Relaxed structures from a DFT study of Ta on Zn's site in ZnTe (F-43m)

They can include metastable forms and reference structures, such as a clean host or a free molecule. Learned potentials proposed many of the starting structures, and made any amorphous part.

A periodic cell (TaTe64Zn63, charge +3), relaxed in r2SCAN+rVV10:
128
Lattice="-12.1628 0 12.1628 0 12.1628 12.1628 -12.1628 12.1628 0" pbc="T T T"
Zn -6.085 6.093 0.025
Zn -3.148 3.157 0.111
Zn -9.024 9.035 0.106
Zn -3.143 0.12 3.144
Zn -6.104 3.07 3.061
Zn -0.109 3.156 3.147
Zn -9.102 6.066 3.062
Zn -3.062 6.109 3.062
Zn -12.059 9.035 3.139
Zn -6.06 9.108 3.064
Zn -9.022 12.069 3.142
Te -4.561 4.565 4.563
Te -7.6 7.603 4.563
Te -10.642 10.652 4.598
Te -13.673 13.684 4.598
Zn -6.081 0.029 6.082
Zn -9.102 3.07 6.059
Zn -3.06 3.069 6.104
Zn -12.138 6.092 6.078
Zn -6.081 6.089 6.082
Zn -0.024 6.092 6.085
Zn -15.197 9.136 6.101
Zn -9.1 9.108 6.103
Zn -3.063 9.108 6.059
Zn -6.082 12.146 6.081
Zn -12.158 12.169 6.136
Zn -9.128 15.207 6.104
Te -7.6 4.565 7.602
Te -10.645 7.608 7.606
Te -4.561 7.603 7.602
Te -13.685 10.644 7.611
Te -7.605 10.649 7.605
Te -16.72 13.683 7.606
Te -10.638 13.692 7.615
Te -13.679 16.723 7.606
Zn -9.018 0.121 9.019
Zn -12.053 3.157 9.015
Zn -0.104 9.034 9.024
Zn -3.142 12.068 9.02
Zn -6.059 3.069 9.103
Zn -15.198 6.112 9.128
Zn -9.101 6.109 9.101
Zn -3.06 6.066 9.102
Zn -18.225 9.136 9.129
Zn -12.155 9.138 9.127
Zn -6.103 9.108 9.099
Zn -15.196 12.177 9.131
Zn -9.128 12.162 9.129
Zn -12.169 15.204 9.132
Zn -6.104 15.207 9.128
Zn -9.128 18.232 9.13
Te -10.649 4.602 10.649
Te -13.687 7.621 10.639
Te -7.605 7.608 10.646
Te -16.715 10.645 10.64
Te -10.644 10.649 10.645
Te -4.597 10.652 10.643
Te -13.68 13.685 10.646
Te -7.613 13.691 10.639
Te -16.719 16.723 10.647
Te -10.64 16.72 10.642
Te -13.679 19.735 10.646
Te -19.727 13.684 10.652
Zn -9.016 3.156 12.053
Zn -6.078 6.092 12.139
Zn -3.14 9.033 12.056
Zn -12.163 6.148 12.163
Zn -15.199 9.139 12.171
Zn -9.127 9.138 12.155
Zn -18.19 12.169 12.168
Zn -12.163 12.17 12.163
Zn -6.135 12.17 12.16
Zn -15.194 15.204 12.157
Zn -9.131 15.204 12.169
Zn -12.162 18.206 12.164
Ta -12.158 24.303 12.167
Te -13.676 4.602 13.677
Te -16.72 7.608 13.68
Te -10.638 7.62 13.688
Te -13.681 10.649 13.682
Te -7.61 10.644 13.687
Te -19.728 10.652 13.685
Te -22.815 13.686 13.669
Te -16.712 13.692 13.688
Te -10.645 13.685 13.681
Te -4.597 13.685 13.677
Te -19.754 16.739 13.698
Te -13.684 16.72 13.686
Te -7.606 16.724 13.68
Te -10.644 19.736 13.683
Te -16.729 19.763 13.696
Te -13.703 22.798 13.7
Zn -9.128 6.111 15.198
Zn -12.171 9.138 15.199
Zn -6.101 9.135 15.197
Zn -15.197 12.162 15.198
Zn -9.13 12.176 15.196
Zn -18.222 15.207 15.198
Zn -12.157 15.204 15.195
Zn -15.197 18.232 15.197
Te -13.679 7.608 16.721
Te -16.721 10.649 16.721
Te -10.639 10.644 16.715
Te -19.756 13.706 16.733
Te -13.687 13.691 16.713
Te -7.604 13.682 16.721
Te -22.79 16.739 16.735
Te -16.725 16.732 16.725
Te -10.646 16.724 16.72
Te -19.763 19.769 16.726
Te -13.696 19.763 16.73
Te -16.73 22.798 16.731
Zn -9.128 9.136 18.225
Zn -12.166 12.169 18.191
Zn -15.198 15.207 18.221
Zn -18.244 18.256 18.244
Te -13.682 10.652 19.729
Te -10.649 13.685 19.728
Te -16.732 13.707 19.757
Te -19.763 16.732 19.763
Te -13.699 16.739 19.756
Te -22.791 19.763 19.759
Te -16.725 19.77 19.763
Te -19.757 22.798 19.758
Te -13.668 13.681 22.823
Te -16.733 16.739 22.79
Te -19.759 19.763 22.794
Te -22.786 22.798 22.788

A periodic cell (TaTe64Zn63, charge +1, atomic moments summing to 1.3 μB), relaxed in r2SCAN+rVV10:
128
Lattice="-12.1628 0 12.1628 0 12.1628 12.1628 -12.1628 12.1628 0" pbc="T T T"
Zn -3.083 3.085 0.037
Zn -6.077 6.078 0.014
Zn -9.072 9.074 0.037
Zn -6.089 3.051 3.05
Zn -9.113 6.074 3.05
Zn -3.087 0.036 3.086
Zn -0.038 3.086 3.083
Zn -3.051 6.091 3.05
Zn -12.128 9.074 3.09
Zn -6.073 9.114 3.05
Zn -9.078 12.128 3.084
Te -4.562 4.561 4.562
Te -7.6 7.599 4.563
Te -10.642 10.641 4.575
Te -13.682 13.681 4.575
Zn -6.082 0.013 6.081
Zn -9.113 3.05 6.074
Zn -3.05 3.05 6.088
Zn -12.149 6.079 6.085
Zn -6.081 6.083 6.082
Zn -0.014 6.078 6.077
Zn -15.2 9.125 6.092
Zn -9.113 9.114 6.088
Zn -3.05 9.114 6.074
Zn -12.162 12.165 6.103
Zn -6.082 12.151 6.081
Zn -9.125 15.201 6.091
Te -7.6 4.561 7.601
Te -10.642 7.602 7.604
Te -4.561 7.6 7.601
Te -13.683 10.642 7.606
Te -7.604 10.641 7.604
Te -16.722 13.681 7.603
Te -10.641 13.683 7.607
Te -13.683 16.72 7.603
Zn -9.076 0.037 9.076
Zn -12.126 3.086 9.079
Zn -6.074 3.051 9.113
Zn -15.2 6.092 9.125
Zn -9.113 6.091 9.112
Zn -3.05 6.074 9.113
Zn -18.233 9.126 9.126
Zn -12.161 9.126 9.124
Zn -6.09 9.114 9.112
Zn -0.036 9.073 9.072
Zn -3.086 12.128 9.077
Zn -15.201 12.166 9.124
Zn -9.125 12.162 9.125
Zn -12.165 15.202 9.124
Zn -6.092 15.201 9.124
Zn -9.125 18.233 9.125
Te -10.642 4.575 10.642
Te -13.683 7.606 10.642
Te -7.604 7.602 10.643
Te -16.719 10.642 10.643
Te -10.643 10.642 10.643
Te -4.577 10.641 10.642
Te -19.751 13.681 10.643
Te -13.682 13.681 10.643
Te -7.606 13.683 10.642
Te -16.722 16.72 10.643
Te -10.642 16.718 10.643
Te -13.683 19.749 10.642
Zn -9.08 3.086 12.125
Zn -6.086 6.078 12.149
Zn -3.092 9.073 12.125
Zn -12.163 6.105 12.163
Zn -15.201 9.126 12.165
Zn -9.125 9.126 12.16
Zn -18.222 12.165 12.163
Zn -12.163 12.165 12.163
Zn -6.103 12.165 12.162
Zn -15.201 15.202 12.16
Zn -9.125 15.202 12.165
Zn -12.163 18.224 12.163
Ta -12.162 24.303 12.164
Te -13.683 4.575 13.683
Te -16.721 7.602 13.683
Te -10.642 7.605 13.684
Te -19.749 10.641 13.684
Te -13.682 10.642 13.683
Te -7.606 10.642 13.683
Te -22.763 13.723 13.725
Te -16.718 13.683 13.684
Te -10.642 13.681 13.683
Te -4.574 13.682 13.683
Te -19.759 16.726 13.691
Te -13.683 16.718 13.684
Te -7.603 16.72 13.684
Te -16.735 19.75 13.69
Te -10.642 19.749 13.684
Te -13.736 22.748 13.731
Zn -9.126 6.092 15.2
Zn -12.165 9.126 15.201
Zn -6.093 9.125 15.199
Zn -15.201 12.162 15.2
Zn -9.124 12.166 15.201
Zn -18.235 15.201 15.2
Zn -12.16 15.202 15.201
Zn -15.201 18.233 15.2
Te -13.682 7.602 16.722
Te -16.721 10.641 16.722
Te -10.642 10.642 16.72
Te -19.758 13.689 16.73
Te -13.683 13.683 16.719
Te -7.602 13.681 16.723
Te -22.798 16.726 16.729
Te -16.725 16.722 16.725
Te -10.642 16.72 16.723
Te -19.765 19.762 16.723
Te -13.69 19.751 16.734
Te -16.731 22.796 16.731
Zn -9.126 9.125 18.232
Zn -12.163 12.165 18.223
Zn -15.201 15.201 18.234
Zn -18.244 18.247 18.244
Te -13.683 10.641 19.751
Te -16.73 13.689 19.758
Te -10.642 13.682 19.752
Te -19.763 16.722 19.763
Te -13.69 16.726 19.76
Te -22.798 19.75 19.754
Te -16.723 19.763 19.766
Te -19.757 22.797 19.758
Te -13.723 13.719 22.765
Te -16.728 16.726 22.798
Te -19.754 19.751 22.799
Te -22.755 22.749 22.756

A periodic cell (TaTe64Zn63, charge -1, atomic moments summing to 1.3 μB), relaxed in r2SCAN+rVV10:
128
Lattice="-12.1628 0 12.1628 0 12.1628 12.1628 -12.1628 12.1628 0" pbc="T T T"
Zn -6.096 6.098 0.001
Zn -9.123 6.087 3.037
Zn -12.175 9.142 3.037
Zn -15.204 12.157 3.046
Zn -12.154 15.168 3.025
Zn -3.033 6.099 3.063
Zn -9.092 12.16 3.066
Te -4.56 4.558 4.561
Te -7.599 7.6 4.561
Te -10.641 10.639 4.562
Te -13.678 13.674 4.566
Zn -12.149 18.187 6.043
Zn -3.04 3.041 6.078
Zn -12.161 6.1 6.064
Zn -6.074 6.087 6.084
Zn -15.205 9.124 6.085
Zn -9.108 9.132 6.09
Zn -3.024 9.118 6.095
Zn -12.147 12.169 6.092
Zn -9.092 15.182 6.095
Te -7.599 4.559 7.599
Te -10.635 7.604 7.6
Te -4.551 7.585 7.606
Te -13.678 10.64 7.605
Te -7.579 10.636 7.598
Te -16.723 13.677 7.599
Te -10.622 13.667 7.621
Te -13.675 16.706 7.604
Zn -6.082 3.041 9.119
Zn -12.112 3.166 9.081
Zn -9.096 6.102 9.123
Zn -18.239 9.123 9.118
Zn -12.158 9.121 9.126
Zn -6.06 9.121 9.13
Zn -9.084 12.143 9.134
Zn -21.275 12.156 9.117
Zn -15.199 12.164 9.123
Zn -12.147 15.195 9.125
Zn -15.184 18.243 9.131
Zn -9.071 18.186 9.119
Zn -1.933 11.128 10.224
Te -13.679 7.598 10.644
Te -7.589 7.6 10.649
Te -16.718 10.64 10.645
Te -10.634 10.635 10.647
Te -19.757 13.674 10.644
Te -13.674 13.675 10.647
Te -7.572 13.675 10.638
Te -16.717 16.709 10.642
Te -13.681 19.777 10.641
Te -10.6 4.596 10.66
Te -4.561 10.612 10.653
Te -10.634 16.715 10.65
Zn -21.284 9.141 12.148
Zn -15.241 3.164 12.211
Zn -12.149 6.099 12.173
Zn -15.198 9.12 12.166
Zn -9.108 9.123 12.168
Zn -6.051 12.149 12.155
Zn -18.23 12.17 12.175
Zn -12.151 12.155 12.17
Zn -21.3 15.168 12.167
Zn -15.197 15.198 12.171
Zn -9.105 15.185 12.152
Zn -18.274 18.198 12.16
Zn -12.167 18.259 12.155
Zn -15.328 21.196 12.214
Te -13.661 4.593 13.721
Te -16.721 7.601 13.689
Te -10.619 7.601 13.696
Te -19.76 10.639 13.682
Te -13.672 10.632 13.687
Te -7.59 10.641 13.688
Te -22.831 13.605 13.655
Te -16.699 13.668 13.699
Te -10.635 13.677 13.688
Te -4.546 13.692 13.681
Te -19.775 16.676 13.69
Te -13.672 16.717 13.687
Te -7.604 16.721 13.683
Te -16.778 19.66 13.744
Te -10.641 19.777 13.682
Te -13.749 22.752 13.668
Zn -18.232 9.132 15.215
Zn -12.15 9.119 15.212
Zn -15.186 12.142 15.235
Zn -9.116 12.151 15.206
Zn -18.228 15.19 15.218
Zn -12.171 15.187 15.216
Zn -6.075 15.2 15.197
Zn -21.27 18.222 15.206
Zn -15.203 18.19 15.248
Zn -18.253 21.27 15.207
Te -13.666 7.595 16.736
Te -16.721 10.637 16.741
Te -10.635 10.64 16.73
Te -19.735 13.67 16.742
Te -13.685 13.678 16.749
Te -7.601 13.685 16.722
Te -22.779 16.667 16.704
Te -10.641 16.722 16.72
Te -19.752 19.737 16.729
Te -13.688 19.769 16.717
Te -16.729 22.8 16.724
Te -16.71 16.669 16.767
Zn -6.085 12.163 18.237
Zn -9.126 15.201 18.248
Zn -21.277 21.267 18.228
Zn -12.168 12.15 18.269
Zn -18.17 12.234 18.311
Zn -15.286 15.092 18.346
Zn -18.233 18.217 18.25
Te -13.698 16.752 19.71
Te -22.739 19.658 19.708
Te -13.666 10.611 19.759
Te -10.643 13.692 19.775
Te -19.712 16.667 19.776
Te -16.72 19.762 19.766
Te -19.761 22.799 19.755
Te -16.58 13.492 19.904
Zn -18.137 15.09 21.202
Zn -24.269 21.195 21.158
Zn -15.199 18.233 21.287
Te -13.884 13.973 22.599
Te -22.815 22.753 22.737
Te -16.774 16.752 22.789
Te -19.768 19.766 22.799
Ta -12.417 12.239 24.067

A periodic cell (TaTe64Zn63, charge -2, atomic moments summing to 1.8 μB), relaxed in r2SCAN+rVV10:
128
Lattice="-12.1628 0 12.1628 0 12.1628 12.1628 -12.1628 12.1628 0" pbc="T T T"
Zn -3.036 6.08 3.043
Zn -6.086 9.128 3.04
Te -10.641 10.633 4.546
Te -4.563 4.547 4.555
Te -7.604 7.587 4.56
Te -13.676 13.67 4.55
Zn -6.08 6.072 6.084
Zn -9.124 9.128 6.077
Zn -3.022 9.091 6.085
Zn -12.154 12.153 6.066
Zn -15.198 15.188 6.067
Zn -9.087 15.162 6.077
Zn -12.146 18.187 6.053
Te -7.608 4.547 7.601
Te -10.644 7.59 7.594
Te -4.555 7.565 7.609
Te -13.682 10.634 7.599
Te -7.591 10.614 7.597
Te -16.729 13.673 7.598
Te -10.623 13.652 7.606
Te -13.677 16.693 7.602
Zn -12.145 3.148 9.124
Zn -9.119 6.08 9.127
Zn -12.165 9.107 9.121
Zn -6.08 9.093 9.141
Zn -9.09 12.132 9.13
Zn -15.206 12.156 9.12
Zn -18.261 15.187 9.129
Zn -12.144 15.182 9.119
Zn -15.185 18.227 9.143
Zn -9.077 18.181 9.106
Zn -1.96 11.109 10.202
Te -13.687 7.582 10.639
Te -16.727 10.634 10.645
Te -13.678 13.666 10.648
Te -7.58 13.662 10.639
Te -10.637 16.708 10.647
Te -13.684 19.764 10.642
Te -10.608 4.579 10.668
Te -7.602 7.573 10.654
Te -10.635 10.616 10.65
Te -4.593 10.588 10.654
Te -19.778 13.668 10.65
Te -16.726 16.692 10.65
Zn -9.105 15.181 12.149
Zn -6.097 18.24 12.147
Zn -15.199 3.143 12.178
Zn -12.154 6.084 12.172
Zn -15.205 9.107 12.161
Zn -9.106 9.108 12.178
Zn -12.154 12.144 12.172
Zn -6.046 12.143 12.157
Zn -18.26 12.153 12.172
Zn -21.327 15.156 12.206
Zn -15.208 15.182 12.182
Zn -18.275 18.187 12.181
Zn -12.172 18.252 12.155
Zn -15.291 21.228 12.217
Te -22.894 13.592 13.597
Te -13.658 4.578 13.717
Te -16.731 7.59 13.682
Te -10.623 7.585 13.703
Te -19.78 10.633 13.687
Te -13.676 10.616 13.691
Te -7.59 10.635 13.692
Te -16.721 13.652 13.703
Te -10.637 13.672 13.689
Te -4.521 13.678 13.671
Te -19.772 16.665 13.702
Te -13.68 16.708 13.69
Te -7.599 16.708 13.685
Te -16.767 19.666 13.734
Te -10.639 19.753 13.687
Te -13.695 22.71 13.696
Zn -12.148 9.109 15.22
Zn -15.197 12.132 15.237
Zn -9.116 12.144 15.21
Zn -21.327 12.2 15.163
Zn -24.284 15.157 15.163
Zn -18.249 15.162 15.238
Zn -12.178 15.181 15.221
Zn -6.061 15.173 15.183
Zn -21.272 18.208 15.218
Zn -15.221 18.181 15.249
Zn -9.127 18.23 15.2
Zn -18.249 21.259 15.209
Zn -12.178 21.258 15.222
Zn -15.172 24.283 15.183
Te -13.671 7.573 16.724
Te -16.728 10.614 16.737
Te -10.634 10.636 16.736
Te -19.757 13.625 16.731
Te -13.687 13.663 16.747
Te -7.602 13.68 16.724
Te -22.786 16.665 16.719
Te -10.641 16.708 16.727
Te -19.755 19.734 16.734
Te -13.705 19.742 16.731
Te -16.729 22.799 16.72
Te -16.721 16.65 16.765
Zn -6.089 12.147 18.238
Zn -12.179 18.241 18.229
Zn -21.28 21.259 18.241
Zn -15.215 21.276 18.243
Zn -12.169 12.143 18.28
Zn -18.185 12.204 18.305
Zn -15.292 15.079 18.346
Zn -9.142 15.173 18.265
Zn -18.239 18.203 18.251
Te -13.67 10.586 19.733
Te -13.701 16.733 19.709
Te -22.754 19.665 19.722
Te -10.655 13.679 19.804
Te -19.724 16.649 19.769
Te -16.725 19.752 19.765
Te -19.769 22.799 19.761
Te -16.597 13.468 19.892
Zn -18.142 15.078 21.198
Zn -24.27 21.227 21.2
Zn -15.209 18.204 21.28
Zn -18.246 21.276 21.275
Zn -21.308 24.282 21.317
Te -13.921 13.966 22.562
Te -16.778 16.731 22.789
Te -19.758 19.742 22.785
Te -22.795 22.712 22.796
Ta -12.453 12.19 24.04
Zn -21.267 21.26 24.311

A periodic cell (TaTe64Zn63, atomic moments summing to 1.8 μB), relaxed in r2SCAN+rVV10:
128
Lattice="-12.1628 0 12.1628 0 12.1628 12.1628 -12.1628 12.1628 0" pbc="T T T"
Zn -3.042 6.075 3.037
Zn -6.08 9.115 3.039
Zn -0.028 3.086 3.095
Zn -9.04 12.1 3.129
Te -4.561 4.557 4.561
Te -7.602 7.598 4.561
Te -10.651 10.629 4.57
Te -13.689 13.672 4.564
Zn -3.044 3.039 6.08
Zn -6.082 6.081 6.081
Zn -0.005 6.089 6.09
Zn -15.204 9.12 6.082
Zn -9.123 9.113 6.085
Zn -3.043 9.116 6.074
Zn -12.161 12.166 6.088
Zn -6.08 12.15 6.083
Zn -9.122 15.203 6.086
Te -7.602 4.558 7.601
Te -10.645 7.595 7.604
Te -4.561 7.599 7.601
Te -13.684 10.64 7.602
Te -7.604 10.637 7.6
Te -16.725 13.679 7.601
Te -10.642 13.682 7.604
Te -13.684 16.72 7.6
Zn -6.083 3.039 9.119
Zn -15.205 6.083 9.12
Zn -9.125 6.074 9.121
Zn -3.042 6.079 9.121
Zn -18.243 9.12 9.122
Zn -12.164 9.122 9.121
Zn -6.088 9.116 9.121
Zn -0.012 9.105 9.099
Zn -3.108 12.138 9.054
Zn -15.205 12.161 9.122
Zn -9.122 12.163 9.12
Zn -12.163 15.205 9.122
Zn -6.089 15.204 9.118
Zn -9.125 18.241 9.12
Te -10.653 4.55 10.64
Te -13.683 7.599 10.643
Te -7.606 7.594 10.643
Te -16.725 10.64 10.643
Te -10.642 10.64 10.642
Te -4.572 10.636 10.636
Te -19.763 13.673 10.636
Te -13.684 13.681 10.642
Te -7.603 13.681 10.642
Te -16.726 16.72 10.642
Te -10.644 16.723 10.643
Te -13.687 19.761 10.639
Zn -9.07 3.083 12.137
Zn -3.055 15.198 12.148
Zn -12.163 6.084 12.164
Zn -6.074 6.088 12.159
Zn -15.205 9.122 12.161
Zn -9.122 9.121 12.162
Zn -3.062 9.107 12.152
Zn -18.24 12.166 12.165
Zn -12.164 12.163 12.162
Zn -6.083 12.163 12.159
Zn -15.204 15.205 12.163
Zn -9.124 15.203 12.16
Zn -12.165 18.249 12.161
Zn -6.086 18.245 12.16
Ta -24.225 12.323 12.261
Te -13.686 4.55 13.673
Te -16.723 7.596 13.681
Te -10.643 7.599 13.683
Te -19.758 10.632 13.677
Te -13.684 10.64 13.683
Te -7.602 10.64 13.682
Te -16.723 13.682 13.684
Te -10.643 13.681 13.683
Te -4.563 13.679 13.683
Te -19.746 16.74 13.687
Te -13.683 16.723 13.682
Te -7.603 16.722 13.682
Te -16.731 19.757 13.688
Te -10.645 19.767 13.681
Te -13.697 22.795 13.653
Te -22.625 13.799 13.867
Zn -9.123 6.085 15.203
Zn -12.163 9.121 15.203
Zn -6.086 9.12 15.202
Zn -15.205 12.163 15.204
Zn -9.124 12.16 15.202
Zn -18.241 15.202 15.204
Zn -12.166 15.203 15.201
Zn -6.082 15.203 15.201
Zn -15.206 18.241 15.201
Zn -9.126 18.247 15.199
Zn -12.177 21.285 15.198
Zn -15.21 24.313 15.2
Te -13.683 7.594 16.72
Te -16.726 10.637 16.722
Te -10.643 10.64 16.723
Te -13.684 13.681 16.723
Te -7.602 13.681 16.723
Te -22.801 16.742 16.745
Te -16.724 16.725 16.722
Te -10.644 16.722 16.723
Te -19.764 19.762 16.724
Te -13.688 19.76 16.724
Te -16.727 22.801 16.725
Te -19.734 13.689 16.756
Zn -9.124 9.119 18.239
Zn -12.168 12.162 18.241
Zn -6.083 12.162 18.242
Zn -15.207 15.204 18.236
Zn -9.124 15.203 18.243
Zn -18.246 18.245 18.243
Zn -12.165 18.245 18.239
Te -16.755 13.695 19.734
Te -13.689 10.636 19.753
Te -10.643 13.678 19.762
Te -19.766 16.726 19.765
Te -13.688 16.724 19.759
Te -22.8 19.757 19.758
Te -16.725 19.762 19.764
Te -19.763 22.801 19.762
Zn -12.176 15.2 21.269
Zn -21.288 24.313 21.278
Te -13.754 13.653 22.732
Te -16.729 16.724 22.801
Te -19.765 19.761 22.802
Te -22.836 22.793 22.788
Zn -21.291 21.287 24.312

A periodic cell (TaTe64Zn63, charge +2, atomic moments summing to 0.7 μB), relaxed in r2SCAN+rVV10:
128
Lattice="-12.1628 0 12.1628 0 12.1628 12.1628 -12.1628 12.1628 0" pbc="T T T"
Zn -6.075 6.079 0.023
Zn -3.103 3.107 0.073
Zn -9.043 9.053 0.071
Zn -3.111 0.077 3.107
Zn -6.1 3.06 3.061
Zn -0.076 3.118 3.114
Zn -9.11 6.069 3.058
Zn -3.053 6.101 3.061
Zn -12.092 9.056 3.104
Zn -6.063 9.109 3.062
Zn -9.062 12.106 3.096
Te -4.56 4.561 4.564
Te -7.601 7.6 4.564
Te -10.644 10.647 4.573
Te -13.675 13.677 4.582
Zn -6.081 0.022 6.081
Zn -9.114 3.055 6.072
Zn -3.049 3.056 6.092
Zn -12.143 6.086 6.079
Zn -6.081 6.084 6.082
Zn -0.02 6.088 6.086
Zn -15.2 9.131 6.093
Zn -9.112 9.114 6.089
Zn -3.05 9.115 6.075
Zn -6.082 12.143 6.081
Zn -12.158 12.162 6.113
Zn -9.123 15.201 6.094
Te -7.602 4.561 7.6
Te -10.644 7.607 7.601
Te -4.561 7.6 7.6
Te -13.684 10.641 7.607
Te -7.608 10.642 7.601
Te -16.718 13.682 7.601
Te -10.639 13.685 7.607
Te -13.681 16.72 7.604
Zn -9.05 0.077 9.057
Zn -12.087 3.118 9.051
Zn -6.063 3.06 9.102
Zn -15.203 6.097 9.129
Zn -9.11 6.101 9.102
Zn -3.052 6.069 9.105
Zn -18.23 9.128 9.128
Zn -12.159 9.129 9.127
Zn -6.1 9.109 9.101
Zn -0.07 9.058 9.061
Zn -3.102 12.105 9.067
Zn -15.199 12.169 9.126
Zn -9.126 12.162 9.127
Zn -12.166 15.202 9.127
Zn -6.093 15.205 9.128
Zn -9.122 18.235 9.131
Te -10.644 4.587 10.642
Te -13.685 7.607 10.641
Te -7.606 7.603 10.64
Te -16.718 10.642 10.643
Te -10.643 10.643 10.644
Te -4.589 10.641 10.637
Te -19.737 13.685 10.642
Te -13.682 13.682 10.643
Te -7.607 13.685 10.641
Te -16.72 16.721 10.641
Te -10.64 16.719 10.642
Te -13.683 19.74 10.644
Zn -9.06 3.108 12.091
Zn -6.088 6.079 12.14
Zn -3.12 9.053 12.092
Zn -12.163 6.116 12.163
Zn -15.2 9.129 12.167
Zn -9.126 9.129 12.159
Zn -18.215 12.165 12.165
Zn -12.163 12.166 12.163
Zn -6.111 12.165 12.162
Zn -15.2 15.203 12.159
Zn -9.126 15.203 12.167
Zn -12.163 18.218 12.163
Ta -12.161 24.289 12.166
Te -13.681 4.587 13.685
Te -16.718 7.603 13.686
Te -10.64 7.607 13.685
Te -19.736 10.642 13.691
Te -13.682 10.643 13.683
Te -7.607 10.642 13.684
Te -22.783 13.704 13.667
Te -16.718 13.685 13.685
Te -10.643 13.682 13.683
Te -4.588 13.685 13.685
Te -19.757 16.73 13.685
Te -13.685 16.719 13.685
Te -7.605 16.721 13.686
Te -16.741 19.75 13.689
Te -10.641 19.74 13.683
Te -13.744 22.771 13.688
Zn -9.123 6.097 15.197
Zn -12.166 9.129 15.2
Zn -6.096 9.128 15.199
Zn -15.2 12.162 15.199
Zn -9.127 12.169 15.2
Zn -18.233 15.204 15.198
Zn -12.16 15.202 15.199
Zn -15.203 18.234 15.196
Te -13.681 7.607 16.726
Te -16.717 10.642 16.725
Te -10.641 10.641 16.72
Te -19.757 13.689 16.729
Te -13.685 13.685 16.72
Te -7.607 13.682 16.726
Te -22.796 16.731 16.733
Te -16.725 16.725 16.725
Te -10.644 16.719 16.723
Te -19.766 19.765 16.726
Te -13.692 19.759 16.726
Te -16.731 22.8 16.729
Zn -9.125 9.132 18.233
Zn -12.167 12.163 18.215
Zn -15.203 15.201 18.232
Zn -18.244 18.25 18.244
Te -10.649 13.677 19.748
Te -13.68 10.648 19.755
Te -16.73 13.689 19.761
Te -19.763 16.725 19.764
Te -13.692 16.73 19.759
Te -22.795 19.76 19.764
Te -16.722 19.765 19.763
Te -19.756 22.8 19.761
Te -13.702 13.699 22.826
Te -16.729 16.729 22.803
Te -19.746 19.75 22.801
Te -22.745 22.771 22.803

A periodic cell (TaTe27Zn26, atomic moments summing to 1.8 μB), relaxed in r2SCAN+rVV10:
54
Lattice="9.1221 0 -9.1221 0 9.1221 -9.1221 9.1221 9.1221 0" pbc="T T T"
Te 10.589 10.598 -16.78
Te 13.624 13.564 -16.681
Te 16.594 16.637 -16.747
Zn 9.124 6.109 -15.223
Zn 12.215 9.217 -15.155
Zn 15.115 12.048 -15.125
Te 16.674 13.717 -13.768
Te 10.632 7.627 -13.72
Te 7.586 10.626 -13.707
Te 10.696 13.561 -13.744
Te 13.652 16.713 -13.718
Te 13.816 10.454 -13.555
Zn 12.25 12.046 -12.252
Zn 9.144 15.048 -12.287
Zn 9.121 9.129 -12.174
Zn 15.187 15.214 -12.184
Te 16.611 10.985 -10.759
Te 10.627 16.637 -10.775
Te 10.662 4.629 -10.661
Te 7.578 7.607 -10.673
Te 4.543 10.624 -10.661
Te 10.644 10.639 -10.667
Te 7.579 13.649 -10.667
Te 13.607 13.718 -10.694
Te 13.684 7.563 -10.604
Zn 5.968 3.214 -9.056
Zn 3.029 6.109 -9.121
Zn 9.11 6.134 -9.14
Zn 6.077 9.127 -9.127
Zn 12.164 9.148 -9.135
Zn 9.106 12.145 -9.142
Zn 5.957 15.052 -9.108
Te 7.592 4.627 -7.588
Te 4.532 7.627 -7.613
Te 10.643 7.617 -7.611
Te 7.583 10.639 -7.604
Te 13.672 10.664 -7.617
Te 10.616 13.687 -7.632
Zn 9.081 3.033 -6.123
Zn 6.037 6.132 -6.068
Zn 12.137 6.059 -6.111
Zn 9.118 9.146 -6.09
Zn 15.167 9.134 -6.085
Zn 12.143 12.189 -6.105
Te 4.547 4.56 -4.579
Te 7.654 7.557 -4.567
Te 10.63 10.665 -4.576
Zn 0.067 3.216 -3.159
Zn 6.059 3.027 -3.065
Zn 3.058 6.136 -3.092
Zn 12.164 9.136 -3.083
Zn 6.877 8.506 -2.256
Ta 8.91 9.108 -0.216
Zn 3 3.032 -0.047

A periodic cell (TaTe27Zn26, charge +1, atomic moments summing to 1.3 μB), relaxed in r2SCAN+rVV10:
54
Lattice="9.1221 0 -9.1221 0 9.1221 -9.1221 9.1221 9.1221 0" pbc="T T T"
Te 10.664 10.676 -16.706
Te 13.681 13.673 -16.712
Te 16.66 16.666 -16.66
Te 10.645 7.6 -13.676
Te 7.606 10.636 -13.672
Te 13.683 10.662 -13.685
Te 10.656 13.673 -13.687
Te 16.713 13.673 -13.682
Te 13.683 16.719 -13.684
Zn 6.092 6.097 -12.153
Zn 9.124 9.126 -12.152
Zn 12.153 12.159 -12.15
Te 16.7 10.682 -10.667
Te 13.686 13.673 -10.653
Te 10.709 16.666 -10.704
Te 10.645 4.571 -10.645
Te 7.605 7.597 -10.641
Te 13.675 7.599 -10.645
Te 4.574 10.636 -10.64
Te 10.64 10.632 -10.641
Te 7.605 13.669 -10.64
Zn 6.05 3.082 -9.08
Zn 3.081 6.05 -9.083
Zn 9.124 6.097 -9.121
Zn 6.093 9.126 -9.121
Zn 12.155 9.126 -9.121
Zn 9.124 12.156 -9.121
Ta 9.117 18.197 -9.127
Te 7.601 4.57 -7.601
Te 4.571 7.6 -7.6
Te 10.64 7.597 -7.606
Te 7.604 10.632 -7.605
Te 13.672 10.635 -7.607
Te 10.639 13.668 -7.606
Zn 3.046 3.048 -6.078
Zn 6.077 6.082 -6.074
Zn 12.156 6.098 -6.089
Zn 9.123 9.126 -6.091
Zn 6.096 12.159 -6.092
Zn 6.046 0.048 -6.043
Zn 9.083 3.082 -6.047
Zn 0.039 6.049 -6.042
Zn 3.075 9.099 -6.048
Te 4.561 4.552 -4.562
Te 7.6 7.6 -4.57
Te 10.639 10.635 -4.575
Zn 3.08 0.048 -3.076
Zn 0.045 3.084 -3.076
Zn 9.088 6.049 -3.079
Zn 6.049 9.099 -3.074
Zn 6.08 3.049 -3.043
Zn 3.05 6.083 -3.047
Zn 3.077 3.083 -0.042
Zn 6.044 6.049 -0.036
